Crystal record: Y4SiGeS2 (I-4m2)

The starting structure is a calculated one from the Alexandria database (agm004853444).

How was it computed?
Structure relaxed by r2SCAN in our DFT code. Relaxed separately: PBEsol (our DFT code) and the machine-learned potential MACE-MPA-0.

Computing times, on virtual CPUs of a shared AMD EPYC server
Method | k-points | One run
r2SCAN (our DFT code) | 10×10×10 | 2.6 min on 1 CPU
r2SCAN (VASP) | 10×10×10 | not given
PBEsol (our DFT code) | 10×10×10 | 98 s on 1 CPU
r2SCAN+SOC (our DFT code) | 10×10×10 | 2.4 min on 2 CPUs
HSE06 (our DFT code) | 10×10×10 | 68 s on 16 CPUs
HSE03 (our DFT code) | 10×10×10 | 53 s on 16 CPUs
MACE-MPA-0 | n/a | under 1 s on 1 CPU
One run is the wall time to compute the 8-atom cell from scratch, at fixed geometry with those k-points, plus any analysis of its bands, orbitals and charges, which differs between methods.

The formation energy's elemental references include the S8 molecule. The density of states is a broadened average over interpolated bands, and can be 20% or more from the value at the Fermi level itself.

What does the calculation predict?
Property | r2SCAN | PBEsol | MACE-MPA-0
Formation energy (eV/atom) | −1.702 | −1.548 | −1.477
Volume per atom (Å³) | 23.38 | 22.35 | 23.42
Bulk modulus (GPa) | n/a | 82 | 75
Density of states at E_F (states/eV per atom) | 0.16 | 0.23 | n/a
Shear modulus (GPa) | n/a | 53 | 46
Debye temperature from elasticity (K) | n/a | 386 | 364
Highest phonon at Γ (cm⁻¹) | n/a | 299 | 282

It has no band gap in r2SCAN. It has none in HSE06 or HSE03 either.

What is known of its stability?
At 0 K, PBEsol finds no imaginary vibration at the zone centre.

Where are the atoms?
The crystal is tetragonal (I-4m2). Its primitive cell in POSCAR format:
Y4SiGeS2
1.0
-2.8571 2.8571 5.7292
2.8571 -2.8571 5.7292
2.8571 2.8571 -5.7292
Si S Ge Y
1 2 1 4
Direct
0.25 0.75 0.5
0.5 0.5 0
0.75 0.25 0.5
0 0 0
0.2506 0.2506 0
0.7494 0.7494 0
0.4996 0.9996 0.5
0.0004 0.5004 0.5